Relaxed structures: La2ZrO5

One point defect at a time was put into La2ZrO5: O vacancy (next to 3 La and 1 Zr); La vacancy; Li interstitial. The perfect cell has 32 atoms. Its lattice was held, and the atoms relaxed.

La2ZrO5 (Cmcm), relaxed in r2SCAN:
{"group": "Cmcm", "cell": {"a": 4.217, "b": 12.03, "c": 11.196}, "sites": [["La", "8f", 0, 0.1391, 0.0717], ["O", "4c", 0, 0.2804, 0.25], ["O", "8f", 0, 0.0503, 0.6203], ["O", "8f", 0, 0.2811, 0.5947], ["Zr", "4c", 0, 0.169, 0.75]]}

A neutral O vacancy (next to 3 La and 1 Zr) in La2ZrO5 (Cmcm), 32-atom cell, relaxed in r2SCAN:
31
Lattice="2.1083 6.0152 0 -8.433 0 0 -4.2165 0 11.1963" pbc="T T T"
La -4.223 1.682 0.792
La 0.005 1.675 0.881
O -6.329 2.664 1.036
O -2.107 2.651 1.044
O -6.319 5.405 1.337
O -2.108 5.416 1.347
O -4.219 3.365 2.791
O 0.001 3.375 2.804
Zr -6.325 3.981 2.8
Zr -2.11 3.979 2.793
O -6.314 5.408 4.25
O -2.125 5.39 4.252
O -6.327 2.629 4.53
O -2.106 2.615 4.524
La -8.431 1.668 4.808
La -4.219 1.657 4.764
La -6.31 4.338 6.412
La -2.123 4.315 6.398
O -4.222 3.325 6.595
O -8.429 3.381 6.678
O -4.204 0.57 6.936
O -8.438 0.605 6.951
Zr -8.433 2.034 8.408
Zr -4.214 2.011 8.355
O -6.297 2.648 8.425
O -10.568 2.651 8.422
O -8.455 0.598 9.849
O -4.201 0.691 9.89
O -8.437 3.367 10.129
La -10.514 4.404 10.392
La -6.341 4.367 10.399

A neutral O vacancy (next to 3 La and 1 Zr) in La2ZrO5 (Cmcm), 32-atom cell, relaxed in PBEsol:
31
Lattice="2.0958 5.9743 0 -8.3833 0 0 -4.1917 0 11.1044" pbc="T T T"
La -4.199 1.671 0.782
La 0.005 1.663 0.876
O -2.093 2.637 1.023
O -6.294 2.653 1.012
O -6.282 5.372 1.321
O -2.094 5.381 1.329
O -4.195 3.325 2.768
O 0.001 3.335 2.78
Zr -6.288 3.946 2.777
Zr -2.097 3.944 2.77
O -6.276 5.374 4.22
O -2.115 5.356 4.221
O -6.29 2.617 4.507
O -2.094 2.603 4.501
La -4.195 1.647 4.725
La -8.381 1.658 4.772
La -2.111 4.283 6.343
La -6.273 4.308 6.357
O -4.197 3.299 6.532
O -8.379 3.354 6.613
O -8.39 0.598 6.89
O -4.178 0.565 6.873
Zr -8.381 2.027 8.34
Zr -4.19 2 8.282
O -10.508 2.647 8.357
O -6.259 2.646 8.357
O -8.401 0.59 9.773
O -4.18 0.684 9.815
O -8.387 3.342 10.06
La -6.304 4.336 10.318
La -10.451 4.374 10.31

A neutral La vacancy in La2ZrO5 (Cmcm), 32-atom cell, spin-polarized, relaxed in r2SCAN:
31
Lattice="2.1083 6.0152 0 -8.433 0 0 -4.2165 0 11.1963" pbc="T T T"
La -0.026 1.754 0.856
O -2.075 2.948 1.014
O -6.432 2.774 1.147
O -1.928 5.286 1.359
O -6.28 5.495 1.501
Zr -6.274 3.962 2.839
O -0.059 3.216 2.941
Zr -2.184 3.914 2.906
O -4.239 3.56 3.071
O -2.082 5.377 4.298
O -6.458 5.389 4.394
O -6.346 2.594 4.628
O -2.132 2.59 4.623
La -8.455 1.649 4.721
La -4.238 1.638 4.741
La -6.301 4.246 6.425
La -2.164 4.352 6.44
O -8.463 3.323 6.678
O -4.217 3.357 6.695
O -4.24 0.595 6.953
O -8.231 0.568 7.083
Zr -4.225 1.988 8.445
Zr -8.464 2.291 8.408
O -10.533 2.562 8.438
O -6.323 2.619 8.447
O -8.375 0.116 8.484
O -8.412 3.682 9.84
O -4.269 0.6 9.903
O -4.211 3.415 10.111
La -6.292 4.383 10.367
La -10.514 4.327 10.584

A neutral La vacancy in La2ZrO5 (Cmcm), 32-atom cell, spin-polarized, relaxed in PBEsol:
31
Lattice="2.0958 5.9743 0 -8.3833 0 0 -4.1917 0 11.1044" pbc="T T T"
La -0.021 1.736 0.845
O -2.071 2.892 0.992
O -6.394 2.748 1.128
O -1.919 5.206 1.331
O -6.242 5.452 1.476
Zr -6.244 3.929 2.817
O -0.059 3.181 2.914
Zr -2.171 3.892 2.877
O -4.216 3.519 3.044
O -2.074 5.349 4.265
O -6.422 5.36 4.356
O -6.312 2.586 4.603
O -2.117 2.58 4.608
La -8.408 1.643 4.697
La -4.212 1.638 4.712
La -6.265 4.221 6.372
La -2.149 4.322 6.385
O -8.411 3.31 6.617
O -4.193 3.331 6.627
O -4.214 0.591 6.891
O -8.182 0.568 7.019
Zr -8.41 2.284 8.344
O -8.324 0.121 8.416
Zr -4.2 1.985 8.376
O -10.473 2.571 8.368
O -6.283 2.618 8.374
O -4.242 0.593 9.824
O -8.358 3.656 9.782
O -4.186 3.384 10.045
La -6.25 4.364 10.282
La -10.453 4.297 10.494

A neutral Li interstitial in La2ZrO5 (Cmcm), 32-atom cell, relaxed in r2SCAN:
33
Lattice="2.1083 6.0152 0 -8.433 0 0 -4.2165 0 11.1963" pbc="T T T"
La -4.209 1.698 0.808
La -0.034 1.652 0.768
O -2.116 2.699 1.038
O -6.344 2.625 1.079
O -6.373 5.396 1.306
O -2.084 5.435 1.312
Zr -6.425 3.972 2.744
Zr -2.043 4.01 2.744
O -0.021 3.396 2.785
O -4.227 3.556 2.799
Li -4.241 5.226 3.774
O -6 5.413 4.219
O -2.49 5.472 4.202
O -6.363 2.653 4.503
O -2.098 2.761 4.549
La -8.476 1.684 4.798
La -4.206 1.731 4.758
La -6.346 4.347 6.416
La -2.119 4.385 6.417
O -8.45 3.389 6.647
O -4.231 3.417 6.628
O -8.508 0.613 6.933
O -4.148 0.657 6.88
Zr -8.45 2.041 8.386
Zr -4.224 2.042 8.369
O -6.335 2.641 8.361
O -10.557 2.661 8.382
O -4.247 0.606 9.809
O -8.431 0.643 9.86
O -8.442 3.399 10.118
O -4.232 3.37 10.122
La -10.558 4.34 10.347
La -6.333 4.372 10.348

A neutral Li interstitial in La2ZrO5 (Cmcm), 32-atom cell, relaxed in PBEsol:
33
Lattice="2.0958 5.9743 0 -8.3833 0 0 -4.1917 0 11.1044" pbc="T T T"
La -0.033 1.643 0.759
La -4.186 1.688 0.8
O -2.104 2.681 1.016
O -6.306 2.614 1.053
O -6.338 5.364 1.293
O -2.073 5.399 1.297
Zr -6.387 3.939 2.722
Zr -2.03 3.971 2.722
O -0.021 3.344 2.761
O -4.204 3.523 2.774
Li -4.215 5.204 3.741
O -5.974 5.382 4.191
O -2.461 5.434 4.175
O -6.324 2.643 4.483
O -2.088 2.737 4.521
La -4.184 1.721 4.721
La -8.423 1.675 4.761
La -6.308 4.317 6.362
La -2.107 4.353 6.362
O -8.401 3.364 6.58
O -4.206 3.39 6.561
O -4.118 0.65 6.818
O -8.463 0.606 6.872
Zr -8.401 2.035 8.318
Zr -4.199 2.036 8.3
O -6.298 2.637 8.293
O -10.495 2.66 8.313
O -4.222 0.599 9.733
O -8.382 0.636 9.785
O -4.208 3.344 10.049
O -8.392 3.371 10.048
La -10.495 4.309 10.266
La -6.297 4.34 10.267
